Relaxed structures: Bi2Se2Te

In Bi2Se2Te, one Te atom in 7 was replaced by As, Sb or I. All runs used one cell of 35 atoms, in which the atoms and the lattice relaxed.

Bi2Se2Te (R-3m), relaxed in PBE+D3(BJ) (VASP):
{"group": "R-3m", "cell": {"a": 4.231, "c": 29.167}, "sites": [["Bi", "6c", 0, 0, 0.4057], ["Se", "6c", 0, 0, 0.2089], ["Te", "3a", 0, 0, 0]]}

As substituting for Te in Bi2Se2Te (R-3m), 1 in 7, relaxed in PBE+D3(BJ) (VASP):
{"group": "R-3", "cell": {"a": 11.146, "c": 28.901}, "sites": [["As", "3a", 0, 0, 0], ["Bi", "6c", 0, 0, 0.4087], ["Bi", "18f", 0.0452, 0.2277, 0.068], ["Bi", "18f", 0.0499, 0.24, 0.2597], ["Se", "6c", 0, 0, 0.2072], ["Se", "18f", 0.0425, 0.2404, 0.4583], ["Se", "18f", 0.0469, 0.2362, 0.8756], ["Te", "18f", 0.0464, 0.2349, 0.6664]]}

Sb substituting for Te in Bi2Se2Te (R-3m), 1 in 7, relaxed in PBE+D3(BJ) (VASP):
{"group": "R-3", "cell": {"a": 11.185, "c": 28.966}, "sites": [["Bi", "6c", 0, 0, 0.4074], ["Bi", "18f", 0.0471, 0.8131, 0.0713], ["Bi", "18f", 0.0481, 0.8094, 0.2604], ["Sb", "3a", 0, 0, 0], ["Se", "6c", 0, 0, 0.208], ["Se", "18f", 0.0476, 0.8101, 0.875], ["Se", "18f", 0.0495, 0.8106, 0.459], ["Te", "18f", 0.0471, 0.8095, 0.6665]]}

I substituting for Te in Bi2Se2Te (R-3m), 1 in 7, relaxed in PBE+D3(BJ) (VASP):
{"group": "R-3", "cell": {"a": 11.255, "c": 29.164}, "sites": [["Bi", "6c", 0, 0, 0.403], ["Bi", "18f", 0.0461, 0.2362, 0.2617], ["Bi", "18f", 0.0496, 0.2451, 0.0761], ["I", "3a", 0, 0, 0], ["Se", "6c", 0, 0, 0.2098], ["Se", "18f", 0.0479, 0.24, 0.8753], ["Se", "18f", 0.0489, 0.2366, 0.4575], ["Te", "18f", 0.0492, 0.2407, 0.6668]]}
